Relaxed structures: VMoCo2Si2

Hydrostatic pressure was applied to VMoCo2Si2. The atoms and the lattice relaxed at each pressure.

VMoCo2Si2 (P-4m2), at 1.5 GPa, relaxed in PBE (Quantum ESPRESSO):
{"group": "P-4m2", "cell": {"a": 3.866, "c": 5.474}, "sites": [["Co", "2g", 0, 0.5, 0.2537], ["Mo", "1b", 0.5, 0.5, 0], ["Si", "1a", 0, 0, 0], ["Si", "1c", 0.5, 0.5, 0.5], ["V", "1d", 0, 0, 0.5]]}

VMoCo2Si2 (P-4m2), at 3 GPa, relaxed in PBE (Quantum ESPRESSO):
{"group": "P-4m2", "cell": {"a": 3.857, "c": 5.461}, "sites": [["Co", "2g", 0, 0.5, 0.2539], ["Mo", "1b", 0.5, 0.5, 0], ["Si", "1a", 0, 0, 0], ["Si", "1c", 0.5, 0.5, 0.5], ["V", "1d", 0, 0, 0.5]]}

VMoCo2Si2 (P-4m2), at 4.5 GPa, relaxed in PBE (Quantum ESPRESSO):
{"group": "P-4m2", "cell": {"a": 3.848, "c": 5.448}, "sites": [["Co", "2g", 0, 0.5, 0.2541], ["Mo", "1b", 0.5, 0.5, 0], ["Si", "1a", 0, 0, 0], ["Si", "1c", 0.5, 0.5, 0.5], ["V", "1d", 0, 0, 0.5]]}

VMoCo2Si2 (P-4m2), at 6 GPa, relaxed in PBE (Quantum ESPRESSO):
{"group": "P-4m2", "cell": {"a": 3.839, "c": 5.436}, "sites": [["Co", "2g", 0, 0.5, 0.2542], ["Mo", "1b", 0.5, 0.5, 0], ["Si", "1a", 0, 0, 0], ["Si", "1c", 0.5, 0.5, 0.5], ["V", "1d", 0, 0, 0.5]]}
